BaSBr (Immm)

The starting structure is a calculated one from the Alexandria database (agm005608172).

The geometry is from HSE06 (VASP, 520 eV cutoff) under symmetry constraints. Single-point runs followed with r2SCAN+D4 (VASP). Values from r2SCAN (VASP) and the machine-learned potential PET-OMAD-S follow a separate relaxation.

Computing times, on virtual CPUs of a shared AMD EPYC server
Method | k-points | One run
HSE06 (VASP) | 4×4×4 | 7.8 min on 16 CPUs
r2SCAN (VASP) | 6×6×6 | 4.3 min on 2 CPUs
r2SCAN+D4 (VASP) | 6×6×6 | 6.3 min on 2 CPUs
MS1 (VASP) | 6×6×6 | 4.3 min on 2 CPUs
r2SCANh (VASP) | 3×3×3 | 3.3 min on 6 CPUs
PET-OMAD-S | n/a | under 1 s on 1 CPU
One run is the wall time to compute the 6-atom cell from scratch, at fixed geometry with those k-points, plus any analysis of its bands, orbitals and charges, which differs between methods. Semilocal runs correct the energies, forces and stresses of HSE06 (VASP) for a coarse k-mesh, and a single run's time leaves them out.

The formation energy's elemental references include the Br2 molecule and the S8 molecule. The HSE06 k-mesh is coarse, which can put its gap about 0.05 eV off.

The crystal is orthorhombic (Immm). Its primitive cell in extended XYZ format, in Å:
6
Lattice="-4.5101 0 0 0 6.2586 0 2.2551 -3.1293 -7.5796" pbc="T T T"
S 0 2.078 0
S 0 4.181 0
Br 0 3.129 -4.407
Br -2.255 0 -3.173
Ba -2.255 3.129 -2.03
Ba 0 0 -5.549

Ba has 4 Br at 3.28 to 3.33 and 4 S at 3.21 Å.

At 0 K, PBEsol in the program GPAW finds no imaginary vibration at the zone centre.

Property | Method and value
Band gap (eV) | HSE06 gives 3.44, r2SCAN gives 2.78, r2SCAN+D4 gives 2.77
Formation energy (eV/atom) | HSE06 gives −2.038, r2SCAN gives −2.163, PET-OMAD-S gives −1.897
Volume per atom (Å³) | HSE06 gives 35.66, r2SCAN gives 35.51, PET-OMAD-S gives 34.12
Bulk modulus (GPa) | PET-OMAD-S gives 24
Harmonic-mean electron mass (m_e) | r2SCAN gives 0.866
Shear modulus (GPa) | PET-OMAD-S gives 8
Debye temperature from elasticity (K) | PET-OMAD-S gives 146
Highest TO phonon at Γ (cm⁻¹) | PET-OMAD-S gives 484

In HSE06 the gap is nearly direct; the valence edge is mainly S p; the conduction edge is mainly Ba d.